Triclinic Mn3CoAg3O8 from first principles

The starting structure is that of Li3Fe3CoO8 (R-3m), with Fe replaced by Mn, and Li replaced by Ag.

VASP relaxed the atoms and the lattice in PBE+U, with PBE PAW potentials (O, Mn_pv, Co, Ag), a 520 eV cutoff, Gaussian smearing of 0.05 eV, U = 3.9 eV on Mn d, U = 3.32 eV on Co d and 5×5×5 k-points along the computed cell's own vectors. r2SCAN was run once at that geometry, with no U, from the same starting spins. The spins are collinear and spin–orbit coupling is left out, so no moment has an orbital part. An atom's moment is the part within a sphere round it, so the atoms' moments needn't add up to the cell's. In a test, such moments on V to Ni lay typically 0.2 to 0.4 μB from measured ordered moments. In a test, a search of spin orders like the one below ended with antiparallel spins for three in four known antiferromagnets, and with parallel ones for seven in eight ferromagnets.

Computing times, on virtual CPUs of a shared Intel Xeon server
Method | k-points | Work | Runs | Total CPU time
PBE+U (VASP) | 5×5×5 | 1 cell of 15 atoms, relaxed | 44 | 49 h
r2SCAN (VASP) | 5×5×5 | 1 cell of 15 atoms, fixed geometry | 1 | 4.3 h
A total includes any relaxation, mostly from another method's geometry, and further runs for band edges, spin states, other properties or references, whose cells and meshes can differ.

In a metal, r2SCAN tends to overstate moments. The PBE+U formation energy is against the pure elements, each relaxed by the same method but with no U on Mn or Co. It includes the fitted corrections of Wang et al. (2021) that the Materials Project uses: −0.687 eV for each O, −1.668 eV for each Mn and −1.638 eV for each Co. In a test on known compounds, such values lay typically 0.05 eV per atom from measured enthalpies, and over 0.18 in one case of ten. It doesn't show whether the crystal is stable against other compounds.

The crystal is triclinic, P-1 (No. 2), with a = 5.946 Å, b = 6.098 Å, c = 6.999 Å, α = 67.6°, β = 66.6°, γ = 61.4°. These and the sites are of the conventional cell, and the computed one has 15 atoms.

Element | Site | Position | Spin moment in PBE+U (μB) | Spin moment in r2SCAN (μB)
O | 2i | 0.6194, 0.6342, 0.1416 | −0.13 | −0.04
O | 2i | 0.6288, 0.0877, 0.1629 | −0.04 | 0.00
O | 2i | 0.0759, 0.1426, 0.1675 | −0.03 | 0.03
O | 2i | 0.1224, 0.5947, 0.1674 | −0.04 | 0.01
Mn | 1e | 1/2, 1/2, 0 | 3.91 | 3.73
Mn | 1c | 0, 1/2, 0 | 3.33 | 3.09
Mn | 1a | 0, 0, 0 | 3.88 | 3.69
Co | 1d | 1/2, 0, 0 | 2.10 | 2.09
Ag | 1b | 0, 0, 1/2 | −0.01 | 0.01
Ag | 1g | 0, 1/2, 1/2 | 0.00 | 0.01
Ag | 1f | 1/2, 0, 1/2 | 0.00 | 0.02

Net spin moment of the 15-atom cell: PBE+U gives 13.00 μB, r2SCAN gives 13.00 μB
Formation energy: PBE+U gives −1.366 eV/atom
Volume: PBE+U gives 13.25 Å³ per atom

In PBE+U the state given has parallel spins, and no gap or one of under 0.1 eV. Its spins started with sizes of 5 μB on Mn and 4 μB on Co. The crystal was first relaxed from a start with parallel spins, and two other patterns of signs were then tried at that geometry. The first state was taken further. The nearest other had antiparallel spins that don't cancel, with a net moment of 0.37 μB for this cell, and lay 7 meV per atom of Co or Mn above it. So small a difference leaves the true order open. The same was done from low starting moments on Co, which ended 67 meV per atom higher, with no moment on Co. While the symmetry was kept, the lowest of these states had partly filled d levels and no gap. So it was relaxed again with no symmetry, which lets the d orbitals fill otherwise. That lowered it by 105 meV per atom, and gave the structure and values here. The orders weren't compared again. Any distortions of under 0.02 Å were then averaged out. The crystal started in the space group R-3m and ended in P-1. That change may belong to this one state at 0 K, and need not be seen in a sample.